Relaxed structures: K2Li4SbAs

Biaxial strain was applied to K2Li4SbAs in the (001) plane. Positive strain is tensile. Indices refer to the conventional cell of the ordered crystal (Pmm2). The atoms and the rest of the lattice relaxed, so that the only stress is the imposed one.

K2Li4SbAs (Pmm2), relaxed in r2SCAN (VASP):
{"group": "Pmm2", "cell": {"a": 4.594, "b": 6.891, "c": 6.408}, "sites": [["As", "1b", 0, 0.5, 0.6633], ["K", "1a", 0, 0, 0.8894], ["K", "1d", 0.5, 0.5, 0.0933], ["Li", "2g", 0, 0.2083, 0.4108], ["Li", "2h", 0.5, 0.3144, 0.6015], ["Sb", "1c", 0.5, 0, 0.3295]]}

K2Li4SbAs (Pmm2), relaxed in PBEsol+D3(BJ) (Quantum ESPRESSO):
{"group": "Pmm2", "cell": {"a": 4.497, "b": 6.66, "c": 6.075}, "sites": [["As", "1b", 0, 0.5, 0.6749], ["K", "1a", 0, 0, 0.8778], ["K", "1d", 0.5, 0.5, 0.1038], ["Li", "2g", 0, 0.2138, 0.3968], ["Li", "2h", 0.5, 0.3085, 0.6157], ["Sb", "1c", 0.5, 0, 0.3186]]}

K2Li4SbAs (Pmm2), relaxed in SCAN (VASP):
{"group": "Pmm2", "cell": {"a": 4.603, "b": 6.868, "c": 6.426}, "sites": [["As", "1b", 0, 0.5, 0.6654], ["K", "1a", 0, 0, 0.8889], ["K", "1d", 0.5, 0.5, 0.0929], ["Li", "2g", 0, 0.2086, 0.4093], ["Li", "2h", 0.5, 0.3136, 0.6034], ["Sb", "1c", 0.5, 0, 0.3272]]}

K2Li4SbAs (Pmm2), +0.75% biaxial strain in the (001) plane, relaxed in r2SCAN (VASP):
{"group": "Pmm2", "cell": {"a": 4.628, "b": 6.948, "c": 6.36}, "sites": [["As", "1b", 0, 0.5, 0.6608], ["K", "1a", 0, 0, 0.8864], ["K", "1d", 0.5, 0.5, 0.0975], ["Li", "2g", 0, 0.209, 0.4064], ["Li", "2h", 0.5, 0.3123, 0.6059], ["Sb", "1c", 0.5, 0, 0.3307]]}

K2Li4SbAs (Pmm2), +0.75% biaxial strain in the (001) plane, relaxed in PBEsol (GPAW):
{"group": "Pmm2", "cell": {"a": 4.635, "b": 6.826, "c": 6.367}, "sites": [["As", "1b", 0, 0.5, 0.6697], ["K", "1a", 0, 0, 0.8882], ["K", "1d", 0.5, 0.5, 0.0952], ["Li", "2g", 0, 0.21, 0.4049], ["Li", "2h", 0.5, 0.3106, 0.607], ["Sb", "1c", 0.5, 0, 0.323]]}

K2Li4SbAs (Pmm2), +0.75% biaxial strain in the (001) plane, relaxed in PBEsol+D3(BJ) (Quantum ESPRESSO):
{"group": "Pmm2", "cell": {"a": 4.53, "b": 6.709, "c": 6.034}, "sites": [["As", "1b", 0, 0.5, 0.6731], ["K", "1a", 0, 0, 0.8768], ["K", "1d", 0.5, 0.5, 0.1058], ["Li", "2g", 0, 0.213, 0.3959], ["Li", "2h", 0.5, 0.3089, 0.6162], ["Sb", "1c", 0.5, 0, 0.3201]]}

K2Li4SbAs (Pmm2), +0.75% biaxial strain in the (001) plane, relaxed in HSE06 (VASP):
{"group": "Pmm2", "cell": {"a": 4.625, "b": 6.923, "c": 6.392}, "sites": [["As", "1b", 0, 0.5, 0.661], ["K", "1a", 0, 0, 0.8879], ["K", "1d", 0.5, 0.5, 0.0959], ["Li", "2g", 0, 0.2077, 0.4087], ["Li", "2h", 0.5, 0.315, 0.6034], ["Sb", "1c", 0.5, 0, 0.3311]]}

K2Li4SbAs (Pmm2), +1.5% biaxial strain in the (001) plane, relaxed in r2SCAN (VASP):
{"group": "Pmm2", "cell": {"a": 4.663, "b": 7.0, "c": 6.325}, "sites": [["As", "1b", 0, 0.5, 0.6581], ["K", "1a", 0, 0, 0.8875], ["K", "1d", 0.5, 0.5, 0.0974], ["Li", "2g", 0, 0.207, 0.4087], ["Li", "2h", 0.5, 0.3162, 0.6026], ["Sb", "1c", 0.5, 0, 0.3344]]}

K2Li4SbAs (Pmm2), +1.5% biaxial strain in the (001) plane, relaxed in PBEsol (GPAW):
{"group": "Pmm2", "cell": {"a": 4.669, "b": 6.877, "c": 6.33}, "sites": [["As", "1b", 0, 0.5, 0.6674], ["K", "1a", 0, 0, 0.8877], ["K", "1d", 0.5, 0.5, 0.0968], ["Li", "2g", 0, 0.2092, 0.4046], ["Li", "2h", 0.5, 0.3111, 0.607], ["Sb", "1c", 0.5, 0, 0.3248]]}

K2Li4SbAs (Pmm2), +1.5% biaxial strain in the (001) plane, relaxed in PBEsol+D3(BJ) (Quantum ESPRESSO):
{"group": "Pmm2", "cell": {"a": 4.564, "b": 6.759, "c": 5.996}, "sites": [["As", "1b", 0, 0.5, 0.6712], ["K", "1a", 0, 0, 0.8759], ["K", "1d", 0.5, 0.5, 0.1076], ["Li", "2g", 0, 0.2123, 0.3951], ["Li", "2h", 0.5, 0.3093, 0.6168], ["Sb", "1c", 0.5, 0, 0.3215]]}

K2Li4SbAs (Pmm2), +1.5% biaxial strain in the (001) plane, relaxed in HSE06 (VASP):
{"group": "Pmm2", "cell": {"a": 4.66, "b": 6.974, "c": 6.366}, "sites": [["As", "1b", 0, 0.5, 0.658], ["K", "1a", 0, 0, 0.8884], ["K", "1d", 0.5, 0.5, 0.0966], ["Li", "2g", 0, 0.2062, 0.4096], ["Li", "2h", 0.5, 0.3152, 0.6024], ["Sb", "1c", 0.5, 0, 0.333]]}

K2Li4SbAs (Pmm2), +2.25% biaxial strain in the (001) plane, relaxed in r2SCAN (VASP):
{"group": "Pmm2", "cell": {"a": 4.697, "b": 7.051, "c": 6.3}, "sites": [["As", "1b", 0, 0.5, 0.6559], ["K", "1a", 0, 0, 0.8859], ["K", "1d", 0.5, 0.5, 0.0994], ["Li", "2g", 0, 0.2072, 0.4068], ["Li", "2h", 0.5, 0.3156, 0.6049], ["Sb", "1c", 0.5, 0, 0.3354]]}

K2Li4SbAs (Pmm2), +2.25% biaxial strain in the (001) plane, relaxed in PBEsol (GPAW):
{"group": "Pmm2", "cell": {"a": 4.704, "b": 6.928, "c": 6.296}, "sites": [["As", "1b", 0, 0.5, 0.6651], ["K", "1a", 0, 0, 0.8871], ["K", "1d", 0.5, 0.5, 0.0985], ["Li", "2g", 0, 0.2085, 0.4043], ["Li", "2h", 0.5, 0.3116, 0.607], ["Sb", "1c", 0.5, 0, 0.3267]]}

K2Li4SbAs (Pmm2), +2.25% biaxial strain in the (001) plane, relaxed in PBEsol+D3(BJ) (Quantum ESPRESSO):
{"group": "Pmm2", "cell": {"a": 4.598, "b": 6.809, "c": 5.962}, "sites": [["As", "1b", 0, 0.5, 0.6693], ["K", "1a", 0, 0, 0.8753], ["K", "1d", 0.5, 0.5, 0.1092], ["Li", "2g", 0, 0.2117, 0.3944], ["Li", "2h", 0.5, 0.3097, 0.6172], ["Sb", "1c", 0.5, 0, 0.3229]]}

K2Li4SbAs (Pmm2), +2.25% biaxial strain in the (001) plane, relaxed in SCAN (VASP):
{"group": "Pmm2", "cell": {"a": 4.706, "b": 7.026, "c": 6.307}, "sites": [["As", "1b", 0, 0.5, 0.6582], ["K", "1a", 0, 0, 0.8865], ["K", "1d", 0.5, 0.5, 0.0982], ["Li", "2g", 0, 0.2067, 0.408], ["Li", "2h", 0.5, 0.3149, 0.6039], ["Sb", "1c", 0.5, 0, 0.3332]]}

K2Li4SbAs (Pmm2), +2.25% biaxial strain in the (001) plane, relaxed in HSE06 (VASP):
{"group": "Pmm2", "cell": {"a": 4.694, "b": 7.026, "c": 6.327}, "sites": [["As", "1b", 0, 0.5, 0.6552], ["K", "1a", 0, 0, 0.8878], ["K", "1d", 0.5, 0.5, 0.0982], ["Li", "2g", 0, 0.2051, 0.4091], ["Li", "2h", 0.5, 0.3156, 0.6028], ["Sb", "1c", 0.5, 0, 0.3348]]}

K2Li4SbAs (Pmm2), +2.25% biaxial strain in the (001) plane, other dimensions held, relaxed in r2SCAN (VASP):
{"group": "Pmm2", "cell": {"a": 4.697, "b": 7.051, "c": 6.413}, "sites": [["As", "1b", 0, 0.5, 0.6554], ["K", "1a", 0, 0, 0.8902], ["K", "1d", 0.5, 0.5, 0.094], ["Li", "2g", 0, 0.2058, 0.4122], ["Li", "2h", 0.5, 0.3169, 0.6002], ["Sb", "1c", 0.5, 0, 0.3356]]}

K2Li4SbAs (Pmm2), +2.25% biaxial strain in the (001) plane, other dimensions held, relaxed in PBEsol (GPAW):
{"group": "Pmm2", "cell": {"a": 4.704, "b": 6.928, "c": 6.408}, "sites": [["As", "1b", 0, 0.5, 0.6649], ["K", "1a", 0, 0, 0.8905], ["K", "1d", 0.5, 0.5, 0.0948], ["Li", "2g", 0, 0.2081, 0.407], ["Li", "2h", 0.5, 0.3119, 0.6045], ["Sb", "1c", 0.5, 0, 0.3268]]}

K2Li4SbAs (Pmm2), +2.25% biaxial strain in the (001) plane, other dimensions held, relaxed in PBEsol+D3(BJ) (Quantum ESPRESSO):
{"group": "Pmm2", "cell": {"a": 4.598, "b": 6.809, "c": 6.076}, "sites": [["As", "1b", 0, 0.5, 0.6689], ["K", "1a", 0, 0, 0.8794], ["K", "1d", 0.5, 0.5, 0.1048], ["Li", "2g", 0, 0.2111, 0.398], ["Li", "2h", 0.5, 0.3104, 0.6135], ["Sb", "1c", 0.5, 0, 0.3237]]}

K2Li4SbAs (Pmm2), +2.25% biaxial strain in the (001) plane, other dimensions held, relaxed in HSE06 (VASP):
{"group": "Pmm2", "cell": {"a": 4.694, "b": 7.026, "c": 6.438}, "sites": [["As", "1b", 0, 0.5, 0.6556], ["K", "1a", 0, 0, 0.8908], ["K", "1d", 0.5, 0.5, 0.0946], ["Li", "2g", 0, 0.2051, 0.4118], ["Li", "2h", 0.5, 0.316, 0.6003], ["Sb", "1c", 0.5, 0, 0.3349]]}
